Relaxed structures: SnSiS2F2

In SnSiS2F2, every S atom was replaced by Se or Te. Each began in the structure of SnSiS2F2, and the atoms and the lattice relaxed within its symmetry.

SnSiSe2F2 (Pmn21), held on the lattice of SnSiS2F2, relaxed in rev-vdW-DF2 (VASP):
{"group": "Pmn2_1", "cell": {"a": 4.64, "b": 9.601, "c": 5.517}, "sites": [["F", "2a", 0, 0.5306, 0.2984], ["F", "2a", 0, 0.8432, 0.3104], ["Se", "2a", 0, 0.265, 0.7348], ["Se", "2a", 0, 0.6856, 0.7665], ["Si", "2a", 0, 0.6841, 0.1736], ["Sn", "2a", 0, 0.146, 0.2162]]}
